Computed properties of Ca2Zn3 (P4/mbm)

The starting structure is a calculated one from the Alexandria database (agm002261176).

r2SCAN: meta-GGA DFT (VASP), gave the structure
PBEsol: plane-wave DFT (VASP), relaxed for itself
SevenNet-0: machine-learned potential, relaxed for itself

Computing times, on virtual CPUs of a shared Intel Xeon server
Method | k-points | One run
r2SCAN (VASP) | 5×5×7 | not given
r2SCAN (GPAW) | 5×5×7 | 17 min on 8 CPUs
PBEsol (VASP) | 5×5×7 | not given
OFR2 (VASP) | 5×5×7 | not given
SevenNet-0 | n/a | under 1 s on 1 CPU
One run is the wall time to compute the 10-atom cell from scratch, at fixed geometry with those k-points, plus any analysis of its bands, orbitals and charges, which differs between methods.

The density of states is a broadened average over interpolated bands, and can be 20% or more from the value at the Fermi level itself.

Tetragonal, P4/mbm (No. 127), with a = 7.121 Å, c = 4.570 Å
Ca 4g (0.319, 0.181, 0)
Zn 2b (0, 0, 1/2), 4h (0.124, 0.376, 1/2)

At 0 K, PBEsol finds a vibration that is very soft or unstable.

Property | Method and value
Formation energy (eV/atom) | r2SCAN gives −0.180, PBEsol gives −0.161, SevenNet-0 gives −0.217
Volume per atom (Å³) | r2SCAN gives 23.17, PBEsol gives 22.41, SevenNet-0 gives 23.59
Bulk modulus (GPa) | SevenNet-0 gives 36
Density of states at E_F (states/eV per atom) | r2SCAN gives 0.60, PBEsol gives 0.68
Highest phonon at Γ (cm⁻¹) | PBEsol gives 218, SevenNet-0 gives 196

It has no band gap in r2SCAN, and the states at the Fermi level are mainly Zn p and Ca d. With 6×6×10 k-points in place of 5×5×7, r2SCAN gives a density of states at E_F of 0.77 states/eV per atom.